Relaxed structures: FeCo2Ni3

Hydrostatic pressure was applied to FeCo2Ni3. The atoms and the lattice relaxed at each pressure.

FeCo2Ni3 (C2/m), at 5 GPa, spin-polarized, relaxed in PBEsol:
{"group": "C2/m", "cell": {"a": 7.838, "b": 3.42, "c": 4.915, "beta": 109.9}, "sites": [["Co", "4i", 0.1685, 0.5, 0.3364], ["Fe", "2a", 0, 0, 0], ["Ni", "2c", 0, 0, 0.5], ["Ni", "4i", 0.1663, 0.5, 0.8322]]}

FeCo2Ni3 (C2/m), at 10 GPa, spin-polarized, relaxed in PBEsol:
{"group": "C2/m", "cell": {"a": 7.788, "b": 3.399, "c": 4.883, "beta": 109.9}, "sites": [["Co", "4i", 0.1683, 0.5, 0.3361], ["Fe", "2a", 0, 0, 0], ["Ni", "2c", 0, 0, 0.5], ["Ni", "4i", 0.1663, 0.5, 0.8323]]}

FeCo2Ni3 (C2/m), at 20 GPa, spin-polarized, relaxed in PBEsol:
{"group": "C2/m", "cell": {"a": 7.702, "b": 3.361, "c": 4.828, "beta": 109.9}, "sites": [["Co", "4i", 0.1681, 0.5, 0.3357], ["Fe", "2a", 0, 0, 0], ["Ni", "2c", 0, 0, 0.5], ["Ni", "4i", 0.1663, 0.5, 0.8323]]}
